Tetragonal YHf2Ni2 from first principles

YHf2Ni2 was built from YTi2Ni2 (I4/mmm) by replacing Ti by Hf.

How was it computed?
The geometry is from r2SCAN (500 eV cutoff) under symmetry constraints. Values from the hybrid HSE06, PBEsol and the machine-learned potential PET-OMat-S follow a separate relaxation.

Computing times, on virtual CPUs of a shared Intel Xeon server
Method | k-points | One run
r2SCAN | 9×9×9 | 3.2 min on 1 CPU
PBEsol | 9×9×9 | 2.5 min on 1 CPU
HISS | 7×7×7 | 2.3 min on 6 CPUs
HSE06 | 7×7×7 | 2.9 min on 6 CPUs
PET-OMat-S | n/a | under 1 s on 1 CPU
PBEsol+DMFT (w2dynamics) | 10×10×10 | not given
One run is the wall time to compute the 5-atom cell from scratch, at fixed geometry with those k-points, plus any analysis of its bands, orbitals and charges, which differs between methods. DMFT's k-points and times are for primitive cells, which can have fewer atoms, and one run covers its bands and all the iterations of its loop.

The properties listed below are for a state with no moment on Ni. HSE06 tends to make a metal's bands too wide and its moments too large, so a GGA is often nearer to measurement. The density of states is a broadened average over interpolated bands, and can be 20% or more from the value at the Fermi level itself.

Where are the atoms?
data_YHf2Ni2
_symmetry_space_group_name_H-M 'I4/mmm'
_symmetry_Int_Tables_number 139
_cell_length_a 4.413
_cell_length_b 4.413
_cell_length_c 10.018
_cell_angle_alpha 90
_cell_angle_beta 90
_cell_angle_gamma 90
loop_
_atom_site_label
_atom_site_fract_x
_atom_site_fract_y
_atom_site_fract_z
Hf1 0 0.5 0.25
Ni1 0 0 0.3847
Y1 0 0 0

What is known of its stability?
At 0 K, r2SCAN finds no imaginary vibration at the zone centre.

What does the calculation predict?
Property | r2SCAN | HSE06 | PBEsol | PET-OMat-S
Formation energy (eV/atom) | −0.280 | −0.253 | −0.287 | −0.317
Volume per atom (Å³) | 19.51 | 19.66 | 19.06 | 19.83
Bulk modulus (GPa) | n/a | n/a | 115 | 102
Density of states at E_F (states/eV per atom) | 0.65 | 0.54 | 0.69 | n/a
Shear modulus (GPa) | n/a | n/a | 46 | 44
Debye temperature from elasticity (K) | n/a | n/a | 270 | 267
Highest phonon at Γ (cm⁻¹) | 268 | 262 | 274 | 265

It has no band gap in r2SCAN, and the states at the Fermi level are mainly Hf d, Y d and Ni d. It has none in HISS or HSE06 either. Dynamical mean-field theory (PBEsol+DMFT in w2dynamics; U = 8.5 eV and J = 0.93 eV on Ni d) describes the paramagnet at 600 K. Such results depend on U and J. The paramagnet is a Fermi liquid. It has a mass enhancement of 1.1 and no large unscreened d moment.